Relaxed structures: TiS

Films of TiS with (11-20) faces were cut to different thicknesses. Each has the bulk's composition, and bare surfaces. The in-plane lattice was held at the bulk's, and all atoms relaxed.

The (11-20) surface of TiS (P-6m2), 6.4 Å film, relaxed in PBEsol (GPAW):
8
Lattice="3.1877 0 0 0 5.5827 0 0 0 17.8325" pbc="T T F"
S 1.594 2.795 6.314
Ti 0 1.106 6.859
Ti 0 3.633 8.069
S 1.594 5.493 8.134
S 1.594 2.701 9.698
Ti 0 0.841 9.763
Ti 0 3.897 10.973
S 1.594 0.004 11.518

The (11-20) surface of TiS (P-6m2), 6.4 Å film, relaxed in LDA (SIESTA):
8
Lattice="3.1745 0 0 0 5.5472 0 0 0 17.8325" pbc="T T F"
S 1.587 2.785 6.33
Ti 0 1.091 6.851
Ti 0 3.605 8.078
S 1.587 5.463 8.14
S 1.587 2.689 9.693
Ti 0 0.832 9.754
Ti 0 3.864 10.981
S 1.587 0.011 11.503

The (11-20) surface of TiS (P-6m2), 8.1 Å film, relaxed in PBEsol (GPAW):
10
Lattice="3.1877 0 0 0 5.5827 0 0 0 19.4433" pbc="T T F"
S 1.594 2.832 6.339
Ti 0 1.125 6.822
Ti 0 3.623 8.098
S 1.594 5.496 8.112
Ti 0 0.88 9.722
S 1.594 2.743 9.722
Ti 0 3.623 11.345
S 1.594 5.496 11.331
Ti 0 1.125 12.621
S 1.594 2.832 13.104

The (11-20) surface of TiS (P-6m2), 8.1 Å film, relaxed in LDA (SIESTA):
10
Lattice="3.1745 0 0 0 5.5472 0 0 0 19.4433" pbc="T T F"
S 1.587 2.817 6.357
Ti 0 1.115 6.836
Ti 0 3.6 8.112
S 1.587 5.463 8.125
Ti 0 0.871 9.722
S 1.587 2.723 9.722
Ti 0 3.6 11.331
S 1.587 5.463 11.318
Ti 0 1.115 12.607
S 1.587 2.817 13.087

The (11-20) surface of TiS (P-6m2), 9.7 Å film, relaxed in PBEsol (GPAW):
12
Lattice="3.1877 0 0 0 5.5827 0 0 0 21.0542" pbc="T T F"
S 1.594 2.841 6.328
Ti 0 1.131 6.802
Ti 0 3.634 8.083
S 1.594 5.508 8.107
Ti 0 0.885 9.723
S 1.594 2.749 9.723
Ti 0 3.676 11.331
S 1.594 5.54 11.331
S 1.594 2.717 12.947
Ti 0 0.843 12.971
Ti 0 3.922 14.253
S 1.594 0.05 14.726

The (11-20) surface of TiS (P-6m2), 9.7 Å film, relaxed in LDA (SIESTA):
12
Lattice="3.1745 0 0 0 5.5472 0 0 0 21.0542" pbc="T T F"
S 1.587 2.828 6.354
Ti 0 1.118 6.819
Ti 0 3.612 8.103
S 1.587 5.478 8.128
Ti 0 0.877 9.735
S 1.587 2.729 9.726
Ti 0 3.651 11.319
S 1.587 5.502 11.328
S 1.587 2.704 12.926
Ti 0 0.838 12.951
Ti 0 3.892 14.235
S 1.587 0.054 14.7

The (11-20) surface of TiS (P-6m2), 11.3 Å film, relaxed in PBEsol (GPAW):
14
Lattice="3.1877 0 0 0 5.5827 0 0 0 22.665" pbc="T T F"
S 1.594 2.847 6.333
Ti 0 1.132 6.788
Ti 0 3.646 8.081
S 1.594 5.52 8.103
Ti 0 0.89 9.713
S 1.594 2.755 9.722
Ti 0 3.68 11.332
S 1.594 5.543 11.332
S 1.594 2.755 12.943
Ti 0 0.89 12.952
Ti 0 3.646 14.584
S 1.594 5.52 14.562
Ti 0 1.132 15.877
S 1.594 2.847 16.332

The (11-20) surface of TiS (P-6m2), 11.3 Å film, relaxed in LDA (SIESTA):
14
Lattice="3.1745 0 0 0 5.5472 0 0 0 22.665" pbc="T T F"
S 1.587 2.835 6.363
Ti 0 1.123 6.814
Ti 0 3.623 8.106
S 1.587 5.489 8.13
Ti 0 0.882 9.728
S 1.587 2.735 9.733
Ti 0 3.654 11.332
S 1.587 5.504 11.332
Ti 0 0.882 12.937
S 1.587 2.735 12.932
S 1.587 5.489 14.535
Ti 0 3.623 14.559
Ti 0 1.123 15.851
S 1.587 2.835 16.302
